Relaxed structures: Ta2BP

In Ta2BP, every Ta atom was replaced by Ti or Mo. Each began in the structure of Ta2BP, and the atoms and the lattice relaxed within its symmetry.

Ta2BP (P63/mmc), relaxed in LDA (VASP):
{"group": "P6_3/mmc", "cell": {"a": 3.296, "c": 11.532}, "sites": [["B", "2a", 0, 0, 0], ["P", "2c", "1/3", "2/3", 0.25], ["Ta", "4f", "1/3", "2/3", 0.6047]]}

Ta2BP (P63/mmc), relaxed in OFR2 (VASP):
{"group": "P6_3/mmc", "cell": {"a": 3.329, "c": 11.574}, "sites": [["B", "2a", 0, 0, 0], ["P", "2c", "1/3", "2/3", 0.25], ["Ta", "4f", "1/3", "2/3", 0.6046]]}

Ta2BP (P63/mmc), relaxed in revTPSS (VASP):
{"group": "P6_3/mmc", "cell": {"a": 3.313, "c": 11.612}, "sites": [["B", "2a", 0, 0, 0], ["P", "2c", "1/3", "2/3", 0.25], ["Ta", "4f", "1/3", "2/3", 0.6046]]}

Ta2BP (P63/mmc), relaxed in HSE06 (our DFT code):
{"group": "P6_3/mmc", "cell": {"a": 3.327, "c": 11.569}, "sites": [["B", "2a", 0, 0, 0], ["P", "2c", "1/3", "2/3", 0.25], ["Ta", "4f", "1/3", "2/3", 0.6045]]}

Ta2BP (P63/mmc), relaxed in AM05 (SIESTA):
{"group": "P6_3/mmc", "cell": {"a": 3.304, "c": 11.567}, "sites": [["B", "2a", 0, 0, 0], ["P", "2c", "1/3", "2/3", 0.25], ["Ta", "4f", "1/3", "2/3", 0.6048]]}

Ti2BP (P63/mmc), relaxed in PBEsol (our DFT code):
{"group": "P6_3/mmc", "cell": {"a": 3.231, "c": 11.557}, "sites": [["B", "2a", 0, 0, 0], ["P", "2c", "1/3", "2/3", 0.25], ["Ti", "4f", "1/3", "2/3", 0.6085]]}

Ti2BP (P63/mmc), relaxed in LDA (VASP):
{"group": "P6_3/mmc", "cell": {"a": 3.207, "c": 11.494}, "sites": [["B", "2a", 0, 0, 0], ["P", "2c", "1/3", "2/3", 0.25], ["Ti", "4f", "1/3", "2/3", 0.6084]]}

Ti2BP (P63/mmc), relaxed in OFR2 (VASP):
{"group": "P6_3/mmc", "cell": {"a": 3.27, "c": 11.534}, "sites": [["B", "2a", 0, 0, 0], ["P", "2c", "1/3", "2/3", 0.25], ["Ti", "4f", "1/3", "2/3", 0.6087]]}

Ti2BP (P63/mmc), relaxed in revTPSS (VASP):
{"group": "P6_3/mmc", "cell": {"a": 3.242, "c": 11.595}, "sites": [["B", "2a", 0, 0, 0], ["P", "2c", "1/3", "2/3", 0.25], ["Ti", "4f", "1/3", "2/3", 0.6083]]}

Ti2BP (P63/mmc), relaxed in HSE06 (our DFT code):
{"group": "P6_3/mmc", "cell": {"a": 3.268, "c": 11.458}, "sites": [["B", "2a", 0, 0, 0], ["P", "2c", "1/3", "2/3", 0.25], ["Ti", "4f", "1/3", "2/3", 0.6088]]}

Mo2BP (P63/mmc), relaxed in PBEsol (our DFT code):
{"group": "P6_3/mmc", "cell": {"a": 3.217, "c": 11.237}, "sites": [["B", "2a", 0, 0, 0], ["Mo", "4f", "1/3", "2/3", 0.6057], ["P", "2c", "1/3", "2/3", 0.25]]}

Mo2BP (P63/mmc), relaxed in LDA (VASP):
{"group": "P6_3/mmc", "cell": {"a": 3.204, "c": 11.193}, "sites": [["B", "2a", 0, 0, 0], ["Mo", "4f", "1/3", "2/3", 0.6053], ["P", "2c", "1/3", "2/3", 0.25]]}

Mo2BP (P63/mmc), relaxed in OFR2 (VASP):
{"group": "P6_3/mmc", "cell": {"a": 3.248, "c": 11.196}, "sites": [["B", "2a", 0, 0, 0], ["Mo", "4f", "1/3", "2/3", 0.605], ["P", "2c", "1/3", "2/3", 0.25]]}

Mo2BP (P63/mmc), relaxed in revTPSS (VASP):
{"group": "P6_3/mmc", "cell": {"a": 3.219, "c": 11.319}, "sites": [["B", "2a", 0, 0, 0], ["Mo", "4f", "1/3", "2/3", 0.6056], ["P", "2c", "1/3", "2/3", 0.25]]}

Mo2BP (P63/mmc), relaxed in HSE06 (our DFT code):
{"group": "P6_3/mmc", "cell": {"a": 3.231, "c": 11.129}, "sites": [["B", "2a", 0, 0, 0], ["Mo", "4f", "1/3", "2/3", 0.6059], ["P", "2c", "1/3", "2/3", 0.25]]}

Mo2BP (P63/mmc), relaxed in AM05 (SIESTA):
{"group": "P6_3/mmc", "cell": {"a": 3.214, "c": 11.253}, "sites": [["B", "2a", 0, 0, 0], ["Mo", "4f", "1/3", "2/3", 0.6058], ["P", "2c", "1/3", "2/3", 0.25]]}

Mo2BP (P63/mmc), held on the lattice of Ta2BP, relaxed in r2SCAN (our DFT code):
{"group": "P6_3/mmc", "cell": {"a": 3.336, "c": 11.593}, "sites": [["B", "2a", 0, 0, 0], ["Mo", "4f", "1/3", "2/3", 0.6023], ["P", "2c", "1/3", "2/3", 0.25]]}

Mo2BP (P63/mmc), held on the lattice of Ta2BP, relaxed in PBEsol (our DFT code):
{"group": "P6_3/mmc", "cell": {"a": 3.31, "c": 11.574}, "sites": [["B", "2a", 0, 0, 0], ["Mo", "4f", "1/3", "2/3", 0.6029], ["P", "2c", "1/3", "2/3", 0.25]]}

Mo2BP (P63/mmc), held on the lattice of Ta2BP, relaxed in LDA (VASP):
{"group": "P6_3/mmc", "cell": {"a": 3.296, "c": 11.532}, "sites": [["B", "2a", 0, 0, 0], ["Mo", "4f", "1/3", "2/3", 0.6023], ["P", "2c", "1/3", "2/3", 0.25]]}

Mo2BP (P63/mmc), held on the lattice of Ta2BP, relaxed in OFR2 (VASP):
{"group": "P6_3/mmc", "cell": {"a": 3.329, "c": 11.574}, "sites": [["B", "2a", 0, 0, 0], ["Mo", "4f", "1/3", "2/3", 0.6018], ["P", "2c", "1/3", "2/3", 0.25]]}

Mo2BP (P63/mmc), held on the lattice of Ta2BP, relaxed in revTPSS (VASP):
{"group": "P6_3/mmc", "cell": {"a": 3.313, "c": 11.611}, "sites": [["B", "2a", 0, 0, 0], ["Mo", "4f", "1/3", "2/3", 0.6027], ["P", "2c", "1/3", "2/3", 0.25]]}

Mo2BP (P63/mmc), held on the lattice of Ta2BP, relaxed in HSE06 (our DFT code):
{"group": "P6_3/mmc", "cell": {"a": 3.327, "c": 11.569}, "sites": [["B", "2a", 0, 0, 0], ["Mo", "4f", "1/3", "2/3", 0.6023], ["P", "2c", "1/3", "2/3", 0.25]]}
